Relaxed structures: Ti2Rh

Biaxial strain was applied to Ti2Rh in the (001) plane. Positive strain is tensile. The atoms and the rest of the lattice relaxed, so that the only stress is the imposed one.

Ti2Rh (I4/mmm), -1.2% biaxial strain in the (001) plane, relaxed in r2SCAN (our DFT code):
{"group": "I4/mmm", "cell": {"a": 3.013, "c": 9.926}, "sites": [["Rh", "2a", 0, 0, 0], ["Ti", "4e", 0, 0, 0.3385]]}

Ti2Rh (I4/mmm), -1.2% biaxial strain in the (001) plane, relaxed in PBEsol (our DFT code):
{"group": "I4/mmm", "cell": {"a": 2.997, "c": 9.805}, "sites": [["Rh", "2a", 0, 0, 0], ["Ti", "4e", 0, 0, 0.338]]}

Ti2Rh (I4/mmm), -1.2% biaxial strain in the (001) plane, relaxed in SG4 (VASP):
{"group": "I4/mmm", "cell": {"a": 2.997, "c": 9.818}, "sites": [["Rh", "2a", 0, 0, 0], ["Ti", "4e", 0, 0, 0.338]]}

Ti2Rh (I4/mmm), -1.2% biaxial strain in the (001) plane, relaxed in LAK (VASP):
{"group": "I4/mmm", "cell": {"a": 3.052, "c": 10.106}, "sites": [["Rh", "2a", 0, 0, 0], ["Ti", "4e", 0, 0, 0.3386]]}

Ti2Rh (I4/mmm), -1.2% biaxial strain in the (001) plane, relaxed in HSE06 (our DFT code):
{"group": "I4/mmm", "cell": {"a": 2.989, "c": 9.99}, "sites": [["Rh", "2a", 0, 0, 0], ["Ti", "4e", 0, 0, 0.3384]]}

Ti2Rh (I4/mmm), -1.2% biaxial strain in the (001) plane, relaxed in HISS (our DFT code):
{"group": "I4/mmm", "cell": {"a": 2.977, "c": 9.989}, "sites": [["Rh", "2a", 0, 0, 0], ["Ti", "4e", 0, 0, 0.3383]]}

Ti2Rh (I4/mmm), -2.4% biaxial strain in the (001) plane, relaxed in r2SCAN (our DFT code):
{"group": "I4/mmm", "cell": {"a": 2.977, "c": 10.061}, "sites": [["Rh", "2a", 0, 0, 0], ["Ti", "4e", 0, 0, 0.3386]]}

Ti2Rh (I4/mmm), -2.4% biaxial strain in the (001) plane, relaxed in PBEsol (our DFT code):
{"group": "I4/mmm", "cell": {"a": 2.961, "c": 9.943}, "sites": [["Rh", "2a", 0, 0, 0], ["Ti", "4e", 0, 0, 0.3381]]}

Ti2Rh (I4/mmm), -2.4% biaxial strain in the (001) plane, relaxed in SG4 (VASP):
{"group": "I4/mmm", "cell": {"a": 2.96, "c": 9.955}, "sites": [["Rh", "2a", 0, 0, 0], ["Ti", "4e", 0, 0, 0.3381]]}

Ti2Rh (I4/mmm), -2.4% biaxial strain in the (001) plane, relaxed in LAK (VASP):
{"group": "I4/mmm", "cell": {"a": 3.014, "c": 10.238}, "sites": [["Rh", "2a", 0, 0, 0], ["Ti", "4e", 0, 0, 0.3387]]}

Ti2Rh (I4/mmm), -2.4% biaxial strain in the (001) plane, relaxed in HSE06 (our DFT code):
{"group": "I4/mmm", "cell": {"a": 2.953, "c": 10.122}, "sites": [["Rh", "2a", 0, 0, 0], ["Ti", "4e", 0, 0, 0.3385]]}

Ti2Rh (I4/mmm), -2.4% biaxial strain in the (001) plane, relaxed in HISS (our DFT code):
{"group": "I4/mmm", "cell": {"a": 2.941, "c": 10.114}, "sites": [["Rh", "2a", 0, 0, 0], ["Ti", "4e", 0, 0, 0.3384]]}

Ti2Rh (I4/mmm), -3.6% biaxial strain in the (001) plane, relaxed in r2SCAN (our DFT code):
{"group": "I4/mmm", "cell": {"a": 2.94, "c": 10.217}, "sites": [["Rh", "2a", 0, 0, 0], ["Ti", "4e", 0, 0, 0.3388]]}

Ti2Rh (I4/mmm), -3.6% biaxial strain in the (001) plane, relaxed in PBEsol (our DFT code):
{"group": "I4/mmm", "cell": {"a": 2.924, "c": 10.1}, "sites": [["Rh", "2a", 0, 0, 0], ["Ti", "4e", 0, 0, 0.3382]]}

Ti2Rh (I4/mmm), -3.6% biaxial strain in the (001) plane, relaxed in SG4 (VASP):
{"group": "I4/mmm", "cell": {"a": 2.924, "c": 10.112}, "sites": [["Rh", "2a", 0, 0, 0], ["Ti", "4e", 0, 0, 0.3383]]}

Ti2Rh (I4/mmm), -3.6% biaxial strain in the (001) plane, relaxed in AM05 (VASP):
{"group": "I4/mmm", "cell": {"a": 2.922, "c": 10.082}, "sites": [["Rh", "2a", 0, 0, 0], ["Ti", "4e", 0, 0, 0.3383]]}

Ti2Rh (I4/mmm), -3.6% biaxial strain in the (001) plane, relaxed in LAK (VASP):
{"group": "I4/mmm", "cell": {"a": 2.977, "c": 10.4}, "sites": [["Rh", "2a", 0, 0, 0], ["Ti", "4e", 0, 0, 0.339]]}

Ti2Rh (I4/mmm), -3.6% biaxial strain in the (001) plane, relaxed in HSE06 (our DFT code):
{"group": "I4/mmm", "cell": {"a": 2.917, "c": 10.263}, "sites": [["Rh", "2a", 0, 0, 0], ["Ti", "4e", 0, 0, 0.3387]]}

Ti2Rh (I4/mmm), -3.6% biaxial strain in the (001) plane, relaxed in HISS (our DFT code):
{"group": "I4/mmm", "cell": {"a": 2.905, "c": 10.266}, "sites": [["Rh", "2a", 0, 0, 0], ["Ti", "4e", 0, 0, 0.3385]]}

Ti2Rh (I4/mmm), -3.6% biaxial strain in the (001) plane, other dimensions held, relaxed in r2SCAN (our DFT code):
{"group": "I4/mmm", "cell": {"a": 2.94, "c": 9.807}, "sites": [["Rh", "2a", 0, 0, 0], ["Ti", "4e", 0, 0, 0.3376]]}

Ti2Rh (I4/mmm), -3.6% biaxial strain in the (001) plane, other dimensions held, relaxed in PBEsol (our DFT code):
{"group": "I4/mmm", "cell": {"a": 2.924, "c": 9.684}, "sites": [["Rh", "2a", 0, 0, 0], ["Ti", "4e", 0, 0, 0.337]]}

Ti2Rh (I4/mmm), -3.6% biaxial strain in the (001) plane, other dimensions held, relaxed in SG4 (VASP):
{"group": "I4/mmm", "cell": {"a": 2.924, "c": 9.697}, "sites": [["Rh", "2a", 0, 0, 0], ["Ti", "4e", 0, 0, 0.3371]]}

Ti2Rh (I4/mmm), -3.6% biaxial strain in the (001) plane, other dimensions held, relaxed in LAK (VASP):
{"group": "I4/mmm", "cell": {"a": 2.977, "c": 9.987}, "sites": [["Rh", "2a", 0, 0, 0], ["Ti", "4e", 0, 0, 0.3377]]}

Ti2Rh (I4/mmm), -3.6% biaxial strain in the (001) plane, other dimensions held, relaxed in HSE06 (our DFT code):
{"group": "I4/mmm", "cell": {"a": 2.917, "c": 9.87}, "sites": [["Rh", "2a", 0, 0, 0], ["Ti", "4e", 0, 0, 0.3376]]}

Ti2Rh (I4/mmm), -3.6% biaxial strain in the (001) plane, other dimensions held, relaxed in HISS (our DFT code):
{"group": "I4/mmm", "cell": {"a": 2.905, "c": 9.869}, "sites": [["Rh", "2a", 0, 0, 0], ["Ti", "4e", 0, 0, 0.3377]]}
